Relaxed structures: Mg3La3NiPd2

Biaxial strain was applied to Mg3La3NiPd2 in the (10-10) plane. Positive strain is tensile. Indices refer to the conventional cell of the ordered crystal (P-62m). The atoms and the rest of the lattice relaxed, so that the only stress is the imposed one.

Mg3La3NiPd2 (P-62m), relaxed in HSE06:
{"group": "P-62m", "cell": {"a": 7.718, "c": 4.121}, "sites": [["La", "3f", 0, 0.5889, 0], ["Mg", "3g", 0, 0.2304, 0.5], ["Ni", "1a", 0, 0, 0], ["Pd", "2d", "1/3", "2/3", 0.5]]}

Mg3La3NiPd2 (P-62m), -1% biaxial strain in the (10-10) plane, relaxed in r2SCAN:
{"group": "Amm2", "cell": {"a": 4.091, "b": 13.49, "c": 7.613}, "sites": [["La", "2a", 0, 0, 0.4109], ["La", "4d", 0, 0.2057, 0.7921], ["Mg", "2b", 0.5, 0, 0.7719], ["Mg", "4e", 0.5, 0.1148, 0.1152], ["Ni", "2a", 0, 0, 0.004], ["Pd", "4e", 0.5, 0.1667, 0.4994]]}

Mg3La3NiPd2 (P-62m), -1% biaxial strain in the (10-10) plane, relaxed in PBEsol:
{"group": "Amm2", "cell": {"a": 4.07, "b": 13.255, "c": 7.484}, "sites": [["La", "2a", 0, 0, 0.4093], ["La", "4d", 0, 0.2048, 0.7932], ["Mg", "2b", 0.5, 0, 0.7676], ["Mg", "4e", 0.5, 0.1168, 0.1169], ["Ni", "2a", 0, 0, 0.0032], ["Pd", "4e", 0.5, 0.1668, 0.4998]]}

Mg3La3NiPd2 (P-62m), -1% biaxial strain in the (10-10) plane, relaxed in HSE06:
{"group": "Amm2", "cell": {"a": 4.08, "b": 13.546, "c": 7.641}, "sites": [["La", "2a", 0, 0, 0.4102], ["La", "4d", 0, 0.2055, 0.7918], ["Mg", "2b", 0.5, 0, 0.7712], ["Mg", "4e", 0.5, 0.1153, 0.1153], ["Ni", "2a", 0, 0, 0.0051], ["Pd", "4e", 0.5, 0.1666, 0.4996]]}

Mg3La3NiPd2 (P-62m), +1% biaxial strain in the (10-10) plane, relaxed in r2SCAN:
{"group": "Amm2", "cell": {"a": 4.174, "b": 13.155, "c": 7.767}, "sites": [["La", "2a", 0, 0, 0.4125], ["La", "4d", 0, 0.2058, 0.7965], ["Mg", "2b", 0.5, 0, 0.7693], ["Mg", "4e", 0.5, 0.1149, 0.1146], ["Ni", "2a", 0, 0, 0.9956], ["Pd", "4e", 0.5, 0.1665, 0.5003]]}

Mg3La3NiPd2 (P-62m), +1% biaxial strain in the (10-10) plane, relaxed in PBEsol:
{"group": "Amm2", "cell": {"a": 4.153, "b": 12.936, "c": 7.635}, "sites": [["La", "2a", 0, 0, 0.4108], ["La", "4d", 0, 0.2051, 0.797], ["Mg", "2b", 0.5, 0, 0.7657], ["Mg", "4e", 0.5, 0.1168, 0.1166], ["Ni", "2a", 0, 0, 0.9966], ["Pd", "4e", 0.5, 0.1664, 0.4998]]}

Mg3La3NiPd2 (P-62m), +1% biaxial strain in the (10-10) plane, relaxed in HSE06:
{"group": "Amm2", "cell": {"a": 4.162, "b": 13.191, "c": 7.796}, "sites": [["La", "2a", 0, 0, 0.4126], ["La", "4d", 0, 0.2054, 0.7972], ["Mg", "2b", 0.5, 0, 0.7683], ["Mg", "4e", 0.5, 0.1152, 0.1155], ["Ni", "2a", 0, 0, 0.9939], ["Pd", "4e", 0.5, 0.1666, 0.4998]]}

Mg3La3NiPd2 (P-62m), +2% biaxial strain in the (10-10) plane, relaxed in r2SCAN:
{"group": "Amm2", "cell": {"a": 4.215, "b": 12.996, "c": 7.844}, "sites": [["La", "2a", 0, 0, 0.414], ["La", "4d", 0, 0.2057, 0.7988], ["Mg", "2b", 0.5, 0, 0.7684], ["Mg", "4e", 0.5, 0.1151, 0.1147], ["Ni", "2a", 0, 0, 0.9905], ["Pd", "4e", 0.5, 0.1663, 0.5001]]}

Mg3La3NiPd2 (P-62m), +2% biaxial strain in the (10-10) plane, relaxed in PBEsol:
{"group": "Amm2", "cell": {"a": 4.194, "b": 12.787, "c": 7.711}, "sites": [["La", "2a", 0, 0, 0.4125], ["La", "4d", 0, 0.2051, 0.7992], ["Mg", "2b", 0.5, 0, 0.765], ["Mg", "4e", 0.5, 0.1169, 0.1168], ["Ni", "2a", 0, 0, 0.9917], ["Pd", "4e", 0.5, 0.1661, 0.4993]]}

Mg3La3NiPd2 (P-62m), +2% biaxial strain in the (10-10) plane, relaxed in HSE06:
{"group": "Amm2", "cell": {"a": 4.203, "b": 13.023, "c": 7.873}, "sites": [["La", "2a", 0, 0, 0.4156], ["La", "4d", 0, 0.2052, 0.7999], ["Mg", "2b", 0.5, 0, 0.7676], ["Mg", "4e", 0.5, 0.1153, 0.1162], ["Ni", "2a", 0, 0, 0.9863], ["Pd", "4e", 0.5, 0.1664, 0.4991]]}

Mg3La3NiPd2 (P-62m), +2% biaxial strain in the (10-10) plane, other dimensions held, relaxed in r2SCAN:
{"group": "Amm2", "cell": {"a": 4.215, "b": 13.32, "c": 7.844}, "sites": [["La", "2a", 0, 0, 0.4129], ["La", "4d", 0, 0.2057, 0.7965], ["Mg", "2b", 0.5, 0, 0.7699], ["Mg", "4e", 0.5, 0.1146, 0.1145], ["Ni", "2a", 0, 0, 0.9951], ["Pd", "4e", 0.5, 0.1666, 0.5001]]}

Mg3La3NiPd2 (P-62m), +2% biaxial strain in the (10-10) plane, other dimensions held, relaxed in PBEsol:
{"group": "Amm2", "cell": {"a": 4.194, "b": 13.093, "c": 7.711}, "sites": [["La", "2a", 0, 0, 0.4113], ["La", "4d", 0, 0.2049, 0.7972], ["Mg", "2b", 0.5, 0, 0.766], ["Mg", "4e", 0.5, 0.1166, 0.1166], ["Ni", "2a", 0, 0, 0.9955], ["Pd", "4e", 0.5, 0.1665, 0.4997]]}

Mg3La3NiPd2 (P-62m), +2% biaxial strain in the (10-10) plane, other dimensions held, relaxed in HSE06:
{"group": "Amm2", "cell": {"a": 4.203, "b": 13.369, "c": 7.873}, "sites": [["La", "2a", 0, 0, 0.4135], ["La", "4d", 0, 0.2052, 0.7972], ["Mg", "2b", 0.5, 0, 0.7692], ["Mg", "4e", 0.5, 0.1149, 0.1155], ["Ni", "2a", 0, 0, 0.9927], ["Pd", "4e", 0.5, 0.1667, 0.4996]]}
